Relaxed structures: PtSe2

Sheets with different numbers of (0001) layers were taken from layered PtSe2, stacked as in the bulk. Each sheet stands free in vacuum, and its atoms and in-plane lattice relaxed.

A sheet of PtSe2 (P-3m1), 4 layers, relaxed in PBE+D3(BJ) (VASP):
12
Lattice="3.7534 0 0 -1.8767 3.2505 0 0 0 30.0183" pbc="T T F"
Se 1.877 1.084 6.392
Pt 0 0 7.703
Se 0 2.167 8.982
Se 1.877 1.084 11.289
Pt 0 0 12.578
Se 0 2.167 13.868
Se 1.877 1.084 16.15
Pt 0 0 17.44
Se 0 2.167 18.73
Se 1.877 1.084 21.037
Pt 0 0 22.315
Se 0 2.167 23.627
